Relaxed structures: Pb2GeSn

Superlattices of Pb2GeSn and Pb2CSn were built with (0001) interfaces. Each has n planes of Ge and then n of C, and n was varied. Each stands free: its atoms and lattice relaxed, so the two kinds of layer share one in-plane lattice. The two pure crystals are given unstrained, in the same structure.

Pb2GeSn (P3m1), relaxed in r2SCAN (VASP):
{"group": "P3m1", "cell": {"a": 4.607, "c": 7.647}, "sites": [["Ge", "1a", 0, 0, 0.9322], ["Pb", "1b", "1/3", "2/3", 0.0459], ["Pb", "1b", "1/3", "2/3", 0.4388], ["Sn", "1a", 0, 0, 0.583]]}

Pb4GeCSn2 (P3m1), 1 + 1 superlattice, unstable to distortion according to a learned potential, relaxed in PBE (VASP):
{"group": "P3m1", "cell": {"a": 4.404, "c": 15.759}, "sites": [["C", "1a", 0, 0, 0.4612], ["Ge", "1a", 0, 0, 0.965], ["Pb", "1c", "2/3", "1/3", 0.0299], ["Pb", "1c", "2/3", "1/3", 0.2258], ["Pb", "1c", "2/3", "1/3", 0.4964], ["Pb", "1c", "2/3", "1/3", 0.701], ["Sn", "1a", 0, 0, 0.3245], ["Sn", "1a", 0, 0, 0.7963]]}

Pb2CSn (P3m1), relaxed in PBE (VASP):
{"group": "P3m1", "cell": {"a": 3.668, "c": 9.176}, "sites": [["C", "1a", 0, 0, 0.9162], ["Pb", "1b", "1/3", "2/3", 0.0187], ["Pb", "1b", "1/3", "2/3", 0.3809], ["Sn", "1a", 0, 0, 0.6842]]}
